Relaxed structures: Ti2Co3Ir3

In Ti2Co3Ir3, a fraction x of the Ir atoms was replaced by Pt. Every composition used one cell of 8 atoms with 3 of these sites, and the atoms and the lattice relaxed.

Ti2Co3Ir3 (R-3m), relaxed in r2SCAN (our DFT code):
{"group": "R-3m", "cell": {"a": 5.305, "c": 12.732}, "sites": [["Co", "9d", 0, 0.5, 0.5], ["Ir", "9e", 0, 0.5, 0], ["Ti", "3a", 0, 0, 0], ["Ti", "3b", 0, 0, 0.5]]}

Ti2Co3Ir3 (R-3m), relaxed in PBEsol (our DFT code):
{"group": "R-3m", "cell": {"a": 5.281, "c": 12.678}, "sites": [["Co", "9d", 0, 0.5, 0.5], ["Ir", "9e", 0, 0.5, 0], ["Ti", "3a", 0, 0, 0], ["Ti", "3b", 0, 0, 0.5]]}

Ti2Co3Ir3 (R-3m), relaxed in SOGGA (VASP):
{"group": "R-3m", "cell": {"a": 5.267, "c": 12.641}, "sites": [["Co", "9d", 0, 0.5, 0.5], ["Ir", "9e", 0, 0.5, 0], ["Ti", "3a", 0, 0, 0], ["Ti", "3b", 0, 0, 0.5]]}

Ti2Co3Ir3 (R-3m), relaxed in optB88-vdW (VASP):
{"group": "R-3m", "cell": {"a": 5.347, "c": 12.812}, "sites": [["Co", "9d", 0, 0.5, 0.5], ["Ir", "9e", 0, 0.5, 0], ["Ti", "3a", 0, 0, 0], ["Ti", "3b", 0, 0, 0.5]]}

Ti2Co3Ir3 (R-3m), relaxed in HSE06 (our DFT code):
{"group": "R-3m", "cell": {"a": 5.288, "c": 12.683}, "sites": [["Co", "9d", 0, 0.5, 0.5], ["Ir", "9e", 0, 0.5, 0], ["Ti", "3a", 0, 0, 0], ["Ti", "3b", 0, 0, 0.5]]}

Ti2Co3Ir2Pt (C2/m), relaxed in PBEsol (our DFT code):
{"group": "C2/m", "cell": {"a": 8.977, "b": 5.307, "c": 5.24, "beta": 124.63}, "sites": [["Co", "2c", 0, 0, 0.5], ["Co", "4e", 0.25, 0.25, 0], ["Ir", "4f", 0.25, 0.25, 0.5], ["Pt", "2b", 0, 0.5, 0], ["Ti", "2a", 0, 0, 0], ["Ti", "2d", 0, 0.5, 0.5]]}

Ti2Co3Ir2Pt (C2/m), relaxed in SOGGA (VASP):
{"group": "C2/m", "cell": {"a": 8.949, "b": 5.292, "c": 5.224, "beta": 124.63}, "sites": [["Co", "2c", 0, 0, 0.5], ["Co", "4e", 0.25, 0.25, 0], ["Ir", "4f", 0.25, 0.25, 0.5], ["Pt", "2b", 0, 0.5, 0], ["Ti", "2a", 0, 0, 0], ["Ti", "2d", 0, 0.5, 0.5]]}

Ti2Co3Ir2Pt (C2/m), relaxed in optB88-vdW (VASP):
{"group": "C2/m", "cell": {"a": 9.07, "b": 5.378, "c": 5.302, "beta": 124.58}, "sites": [["Co", "2c", 0, 0, 0.5], ["Co", "4e", 0.25, 0.25, 0], ["Ir", "4f", 0.25, 0.25, 0.5], ["Pt", "2b", 0, 0.5, 0], ["Ti", "2a", 0, 0, 0], ["Ti", "2d", 0, 0.5, 0.5]]}

Ti2Co3Ir2Pt (C2/m), relaxed in HSE06 (our DFT code):
{"group": "C2/m", "cell": {"a": 8.973, "b": 5.333, "c": 5.258, "beta": 124.75}, "sites": [["Co", "2c", 0, 0, 0.5], ["Co", "4e", 0.25, 0.25, 0], ["Ir", "4f", 0.25, 0.25, 0.5], ["Pt", "2b", 0, 0.5, 0], ["Ti", "2a", 0, 0, 0], ["Ti", "2d", 0, 0.5, 0.5]]}

Ti2Co3IrPt2 (C2/m), spin-polarized, relaxed in PBEsol (our DFT code):
{"group": "C2/m", "cell": {"a": 9.095, "b": 5.287, "c": 5.232, "beta": 124.08}, "sites": [["Co", "2c", 0, 0, 0.5], ["Co", "4e", 0.25, 0.25, 0], ["Ir", "2b", 0, 0.5, 0], ["Pt", "4f", 0.25, 0.25, 0.5], ["Ti", "2a", 0, 0, 0], ["Ti", "2d", 0, 0.5, 0.5]]}

Ti2Co3Pt3 (R-3m), spin-polarized, relaxed in PBEsol (our DFT code):
{"group": "R-3m", "cell": {"a": 5.328, "c": 12.868}, "sites": [["Co", "9d", 0, 0.5, 0.5], ["Pt", "9e", 0, 0.5, 0], ["Ti", "3a", 0, 0, 0], ["Ti", "3b", 0, 0, 0.5]]}

Ti2Co3Pt3 (R-3m), spin-polarized, relaxed in optB88-vdW (VASP):
{"group": "R-3m", "cell": {"a": 5.397, "c": 13.019}, "sites": [["Co", "9d", 0, 0.5, 0.5], ["Pt", "9e", 0, 0.5, 0], ["Ti", "3a", 0, 0, 0], ["Ti", "3b", 0, 0, 0.5]]}
